Relaxed structures: Pd2NBr

In Pd2NBr, every Br atom was replaced by Cl or I. Each began in the structure of Pd2NBr, and the atoms and the lattice relaxed within its symmetry.

Pd2NCl (P42), held on the lattice of Pd2NBr, relaxed in PBE (VASP):
{"group": "P4_2", "cell": {"a": 7.308, "c": 6.205}, "sites": [["Cl", "4d", 0.2367, 0.4453, 0.7977], ["N", "4d", 0.0244, 0.2558, 0.2105], ["Pd", "2a", 0, 0, 0.1743], ["Pd", "2c", 0, 0.5, 0.0925], ["Pd", "4d", 0.0949, 0.3345, 0.4833]]}
